Relaxed structures: GaAl3As3Sb

In GaAl3As3Sb, every Sb atom was replaced by P or Bi. Each began in the structure of GaAl3As3Sb, and the atoms and the lattice relaxed within its symmetry.

GaAl3As3Sb (Pmm2), relaxed in r2SCAN (our DFT code):
{"group": "Pmm2", "cell": {"a": 4.104, "b": 4.105, "c": 11.59}, "sites": [["Al", "1a", 0, 0, 0.5152], ["Al", "1a", 0, 0, 0.9947], ["Al", "1d", 0.5, 0.5, 0.2348], ["As", "1b", 0, 0.5, 0.1145], ["As", "1b", 0, 0.5, 0.6348], ["As", "1c", 0.5, 0, 0.8756], ["Ga", "1d", 0.5, 0.5, 0.7554], ["Sb", "1c", 0.5, 0, 0.375]]}

GaAl3As3P (Pmm2), relaxed in r2SCAN (our DFT code):
{"group": "Pmm2", "cell": {"a": 3.981, "b": 3.981, "c": 11.228}, "sites": [["Al", "1a", 0, 0, 0.5059], ["Al", "1a", 0, 0, 0.9981], ["Al", "1d", 0.5, 0.5, 0.7437], ["As", "1b", 0, 0.5, 0.125], ["As", "1c", 0.5, 0, 0.3793], ["As", "1c", 0.5, 0, 0.8709], ["Ga", "1d", 0.5, 0.5, 0.2522], ["P", "1b", 0, 0.5, 0.6248]]}

GaAl3As3P (Pmm2), relaxed in PBEsol (our DFT code):
{"group": "Pmm2", "cell": {"a": 3.978, "b": 3.978, "c": 11.209}, "sites": [["Al", "1a", 0, 0, 0.5062], ["Al", "1a", 0, 0, 0.9981], ["Al", "1d", 0.5, 0.5, 0.7434], ["As", "1b", 0, 0.5, 0.1253], ["As", "1c", 0.5, 0, 0.3793], ["As", "1c", 0.5, 0, 0.8707], ["Ga", "1d", 0.5, 0.5, 0.2524], ["P", "1b", 0, 0.5, 0.6247]]}

GaAl3As3Bi (Pmm2), relaxed in PBEsol (our DFT code):
{"group": "Pmm2", "cell": {"a": 4.126, "b": 4.128, "c": 11.667}, "sites": [["Al", "1a", 0, 0, 0.5205], ["Al", "1a", 0, 0, 0.9928], ["Al", "1d", 0.5, 0.5, 0.2295], ["As", "1b", 0, 0.5, 0.1108], ["As", "1b", 0, 0.5, 0.6385], ["As", "1c", 0.5, 0, 0.8755], ["Bi", "1c", 0.5, 0, 0.375], ["Ga", "1d", 0.5, 0.5, 0.7573]]}

GaAl3As3Bi (Pmm2), relaxed in MS1 (VASP):
{"group": "Pmm2", "cell": {"a": 4.144, "b": 4.147, "c": 11.754}, "sites": [["Al", "1a", 0, 0, 0.5199], ["Al", "1a", 0, 0, 0.993], ["Al", "1d", 0.5, 0.5, 0.2299], ["As", "1b", 0, 0.5, 0.1111], ["As", "1b", 0, 0.5, 0.638], ["As", "1c", 0.5, 0, 0.8757], ["Bi", "1c", 0.5, 0, 0.3748], ["Ga", "1d", 0.5, 0.5, 0.7576]]}
